Relaxed structures: ReO3

A uniaxial stress strained ReO3 along [110]. Positive strain is tensile. The atoms and the rest of the lattice relaxed, so that the only stress is the imposed one.

ReO3 (Pm-3m), relaxed in RPBE (VASP):
{"group": "Pm-3m", "cell": {"a": 3.813}, "sites": [["O", "3d", 0, 0, 0.5], ["Re", "1a", 0, 0, 0]]}

ReO3 (Pm-3m), -0.75% uniaxial strain along [110], relaxed in PBEsol (our DFT code):
{"group": "Cmmm", "cell": {"a": 5.259, "b": 5.326, "c": 3.748}, "sites": [["O", "2d", 0, 0, 0.5], ["O", "4e", 0.25, 0.25, 0], ["Re", "2a", 0, 0, 0]]}

ReO3 (Pm-3m), -1.5% uniaxial strain along [110], relaxed in PBEsol (our DFT code):
{"group": "Cmmm", "cell": {"a": 5.22, "b": 5.353, "c": 3.749}, "sites": [["O", "2d", 0, 0, 0.5], ["O", "4e", 0.25, 0.25, 0], ["Re", "2a", 0, 0, 0]]}

ReO3 (Pm-3m), -2.25% uniaxial strain along [110], relaxed in PBEsol (our DFT code):
{"group": "Cmmm", "cell": {"a": 5.18, "b": 5.38, "c": 3.75}, "sites": [["O", "2d", 0, 0, 0.5], ["O", "4e", 0.25, 0.25, 0], ["Re", "2a", 0, 0, 0]]}

ReO3 (Pm-3m), -2.25% uniaxial strain along [110], relaxed in RPBE (VASP):
{"group": "Cmmm", "cell": {"a": 5.271, "b": 5.472, "c": 3.816}, "sites": [["O", "2d", 0, 0, 0.5], ["O", "4e", 0.25, 0.25, 0], ["Re", "2a", 0, 0, 0]]}

ReO3 (Pm-3m), -2.25% uniaxial strain along [110], relaxed in r2SCAN (our DFT code):
{"group": "Cmmm", "cell": {"a": 5.18, "b": 5.378, "c": 3.749}, "sites": [["O", "2d", 0, 0, 0.5], ["O", "4e", 0.25, 0.25, 0], ["Re", "2a", 0, 0, 0]]}

ReO3 (Pm-3m), -2.25% uniaxial strain along [110], other dimensions held, relaxed in PBEsol (our DFT code):
{"group": "Cmmm", "cell": {"a": 5.18, "b": 5.299, "c": 3.747}, "sites": [["O", "2d", 0, 0, 0.5], ["O", "4e", 0.25, 0.25, 0], ["Re", "2a", 0, 0, 0]]}
